Relaxed structures: HfCoNiSi2

In HfCoNiSi2, every Ni atom was replaced by V or Pt. Each began in the structure of HfCoNiSi2, and the atoms and the lattice relaxed within its symmetry.

HfCoVSi2 (I-4m2), held on the lattice of HfCoNiSi2, spin-polarized, relaxed in PBEsol (VASP):
{"group": "I-4m2", "cell": {"a": 3.688, "c": 9.631}, "sites": [["Co", "2d", 0, 0.5, 0.75], ["Hf", "2a", 0, 0, 0], ["Si", "4e", 0, 0, 0.3859], ["V", "2c", 0, 0.5, 0.25]]}
